Relaxed structures: LiSbS2

Biaxial strain was applied to LiSbS2 in the (100) plane. Positive strain is tensile. Indices refer to the conventional cell of the ordered crystal (C2/c). On the tetragonal axes of the simpler crystal in which S and Sb aren't told apart, (100) is of the type {112}. The atoms and the rest of the lattice relaxed, so that the only stress is the imposed one.

LiSbS2 (C2/c), -1% biaxial strain in the (100) plane, relaxed in PBEsol (VASP):
{"group": "C2/c", "cell": {"a": 7.601, "b": 7.52, "c": 6.583, "beta": 124.34}, "sites": [["Li", "4e", 0, 0.1242, 0.75], ["S", "8f", 0.2484, 0.1274, 0.2481], ["Sb", "4e", 0, 0.3721, 0.25]]}

LiSbS2 (C2/c), -0.5% biaxial strain in the (100) plane, relaxed in PBEsol (VASP):
{"group": "C2/c", "cell": {"a": 7.592, "b": 7.558, "c": 6.616, "beta": 124.54}, "sites": [["Li", "4e", 0, 0.1244, 0.75], ["S", "8f", 0.248, 0.1288, 0.2488], ["Sb", "4e", 0, 0.3712, 0.25]]}

LiSbS2 (C2/c), +0.5% biaxial strain in the (100) plane, relaxed in PBEsol (VASP):
{"group": "C2/c", "cell": {"a": 7.587, "b": 7.634, "c": 6.644, "beta": 124.47}, "sites": [["Li", "4e", 0, 0.3748, 0.25], ["S", "8f", 0.2467, 0.1175, 0.2497], ["Sb", "4e", 0, 0.1183, 0.75]]}

LiSbS2 (C2/c), +1% biaxial strain in the (100) plane, relaxed in PBEsol (VASP):
{"group": "C2/c", "cell": {"a": 7.583, "b": 7.672, "c": 6.634, "beta": 124.1}, "sites": [["Li", "4e", 0, 0.3753, 0.25], ["S", "8f", 0.2458, 0.1162, 0.2489], ["Sb", "4e", 0, 0.1171, 0.75]]}

LiSbS2 (C2/c), +1% biaxial strain in the (100) plane, other dimensions held, relaxed in PBEsol (VASP):
{"group": "C2/c", "cell": {"a": 7.615, "b": 7.672, "c": 6.664, "beta": 124.37}, "sites": [["Li", "4e", 0, 0.3751, 0.25], ["S", "8f", 0.2452, 0.1152, 0.2488], ["Sb", "4e", 0, 0.116, 0.75]]}
